Computed properties of MoRhCo5Al (Amm2)

This crystal was derived from MoIrCo5Al (Amm2; itself made from Co3Al by substitution) by replacing Ir by Rh.

Structure relaxed by PBEsol in the program GPAW. Also run on that structure: vdW-DF-cx (VASP). Relaxed separately: the machine-learned potential PET-OMat-S.

Computing times, on virtual CPUs of a shared Intel Xeon server
Method | k-points | One run
PBEsol (GPAW) | 9×8×8 | 4.4 min on 8 CPUs
vdW-DF-cx (VASP) | 9×8×8 | not given
r2SCAN (VASP) | 9×8×8 | not given
mBEEF (VASP) | 9×8×8 | not given
PET-OMat-S | n/a | under 1 s on 1 CPU
One run is the wall time to compute the 8-atom cell from scratch, at fixed geometry with those k-points, plus any analysis of its bands, orbitals and charges, which differs between methods.

The density of states is a broadened average over interpolated bands, and can be 20% or more from the value at the Fermi level itself. The spins were started parallel, and another order may lie lower.

Orthorhombic, Amm2 (No. 38), with a = 4.126 Å, b = 5.077 Å, c = 8.889 Å
Al 2a (0, 0, 0.332)
Co 4e (1/2, 0.245, 0.421), 2b (1/2, 0, 0.166), 4d (0, 0.244, 0.081)
Mo 2b (1/2, 0, 0.661)
Rh 2a (0, 0, 0.837)

At 0 K, PET-OMat-S finds no imaginary vibration in a supercell of 64 atoms.

Formation energy (eV/atom): PBEsol gives −0.133, PET-OMat-S gives −0.134
Spin moment per atom (μB): PBEsol gives 0.58, vdW-DF-cx gives 0.54
Volume per atom (Å³): PBEsol gives 11.64, PET-OMat-S gives 11.93
Bulk modulus (GPa): PET-OMat-S gives 186
Density of states at E_F (states/eV per atom): PBEsol gives 1.19, vdW-DF-cx gives 1.30

It has no band gap in PBEsol, and the states at the Fermi level are mainly Co d. In Quantum ESPRESSO, PBEsol gives a density of states at E_F of 1.09 states/eV per atom.